Relaxed structures: CuInSe2

In CuInSe2, one Cu atom in 10 was replaced by Zn or Ag. All runs used one cell of 40 atoms, in which the atoms and the lattice relaxed.

Zn substituting for Cu in CuInSe2 (I-42d), 1 in 10, relaxed in r2SCAN:
{"group": "I-4", "cell": {"a": 13.027, "c": 11.719}, "sites": [["Cu", "2a", 0, 0, 0], ["Cu", "8g", 0.0986, 0.2982, 0.5001], ["Cu", "8g", 0.099, 0.7999, 0.7506], ["In", "2b", 0, 0, 0.5], ["In", "2d", 0, 0.5, 0.75], ["In", "8g", 0.1009, 0.803, 0.2534], ["In", "8g", 0.1035, 0.2997, 0.9978], ["Se", "8g", 0.0375, 0.144, 0.876], ["Se", "8g", 0.0434, 0.6629, 0.6255], ["Se", "8g", 0.0565, 0.6408, 0.123], ["Se", "8g", 0.0634, 0.1551, 0.3749], ["Se", "8g", 0.2359, 0.7433, 0.8755], ["Zn", "2c", 0, 0.5, 0.25]]}

Zn substituting for Cu in CuInSe2 (I-42d), 1 in 10, relaxed in PBEsol:
{"group": "I-4", "cell": {"a": 12.938, "c": 11.641}, "sites": [["Cu", "2a", 0, 0, 0], ["Cu", "8g", 0.0986, 0.2981, 0.5002], ["Cu", "8g", 0.0989, 0.7999, 0.7507], ["In", "2b", 0, 0, 0.5], ["In", "2d", 0, 0.5, 0.75], ["In", "8g", 0.1008, 0.8031, 0.2535], ["In", "8g", 0.1036, 0.2997, 0.9978], ["Se", "8g", 0.036, 0.1432, 0.876], ["Se", "8g", 0.0426, 0.6646, 0.6255], ["Se", "8g", 0.0576, 0.64, 0.1223], ["Se", "8g", 0.0651, 0.1558, 0.3748], ["Se", "8g", 0.2343, 0.7425, 0.8754], ["Zn", "2c", 0, 0.5, 0.25]]}

Ag substituting for Cu in CuInSe2 (I-42d), 1 in 10, relaxed in r2SCAN:
{"group": "I-4", "cell": {"a": 13.031, "c": 11.727}, "sites": [["Ag", "2c", 0, 0.5, 0.25], ["Cu", "2a", 0, 0, 0], ["Cu", "8g", 0.1007, 0.2955, 0.506], ["Cu", "8g", 0.1009, 0.7999, 0.7494], ["In", "2b", 0, 0, 0.5], ["In", "2d", 0, 0.5, 0.75], ["In", "8g", 0.0978, 0.802, 0.2495], ["In", "8g", 0.1012, 0.298, 0.9971], ["Se", "8g", 0.0366, 0.1432, 0.8735], ["Se", "8g", 0.0447, 0.6616, 0.6257], ["Se", "8g", 0.0603, 0.6482, 0.1139], ["Se", "8g", 0.0624, 0.1559, 0.3763], ["Se", "8g", 0.2409, 0.7457, 0.872]]}

Ag substituting for Cu in CuInSe2 (I-42d), 1 in 10, relaxed in PBEsol:
{"group": "I-4", "cell": {"a": 12.936, "c": 11.662}, "sites": [["Ag", "2c", 0, 0.5, 0.25], ["Cu", "2a", 0, 0, 0], ["Cu", "8g", 0.1008, 0.8001, 0.7494], ["Cu", "8g", 0.1008, 0.2957, 0.5058], ["In", "2b", 0, 0, 0.5], ["In", "2d", 0, 0.5, 0.75], ["In", "8g", 0.0978, 0.8018, 0.2494], ["In", "8g", 0.1012, 0.2982, 0.9971], ["Se", "8g", 0.0349, 0.1423, 0.8736], ["Se", "8g", 0.0436, 0.6636, 0.6258], ["Se", "8g", 0.0611, 0.6457, 0.1142], ["Se", "8g", 0.0643, 0.1568, 0.3763], ["Se", "8g", 0.239, 0.7448, 0.8719]]}
